ZrNb5Ir2 (P-4m2)

ZrNb5Ir2 was built from TiNb5Ir2 (P-4m2) by replacing Ti by Zr.

How was it computed?
Structure relaxed by r2SCAN in the program VASP. Relaxed separately: PBEsol (VASP), the machine-learned potential SevenNet-l3i5 and N12 (VASP).

Computing times, on virtual CPUs of a shared Intel Xeon server
Method | k-points | One run
r2SCAN (VASP) | 8×8×8 | 2.5 min on 4 CPUs
PBEsol (VASP) | 8×8×8 | 4 min on 1 CPU
N12 (VASP) | 8×8×8 | 2.2 min on 2 CPUs
SevenNet-l3i5 | n/a | under 1 s on 1 CPU
One run is the wall time to compute the 8-atom cell from scratch, at fixed geometry with those k-points, plus any analysis of its bands, orbitals and charges, which differs between methods.

N12 is a nonseparable gradient functional of the Minnesota family, fitted to molecules and solids. The density of states is a broadened average over interpolated bands, and can be 20% or more from the value at the Fermi level itself.

Where are the atoms?
The crystal is tetragonal (P-4m2). Its primitive cell in POSCAR format:
ZrNb5Ir2
1.0
5.1816 0 0
0 5.1816 0
0 0 5.197
Zr Nb Ir
1 5 2
Direct
0 0 0
0 0 0.5
0.5 0.2515 0.2501
0.2515 0.5 0.7499
0.5 0.7485 0.2501
0.7485 0.5 0.7499
0.5 0 0.7462
0 0.5 0.2538

What is known of its stability?
At 0 K, SevenNet-l3i5 finds it unstable, with imaginary vibration in a supercell of 64 atoms (down to 48i cm⁻¹).

What does the calculation predict?
Property | Method and value
Formation energy (eV/atom) | r2SCAN gives −0.496, PBEsol gives −0.437, SevenNet-l3i5 gives −0.396, N12 gives −0.433
Volume per atom (Å³) | r2SCAN gives 17.44, PBEsol gives 17.04, SevenNet-l3i5 gives 17.77, N12 gives 17.15
Bulk modulus (GPa) | SevenNet-l3i5 gives 201
Density of states at E_F (states/eV per atom) | r2SCAN gives 0.54, PBEsol gives 0.64, N12 gives 0.64

It has no band gap in r2SCAN, and the states at the Fermi level are mainly Nb d and Ir d.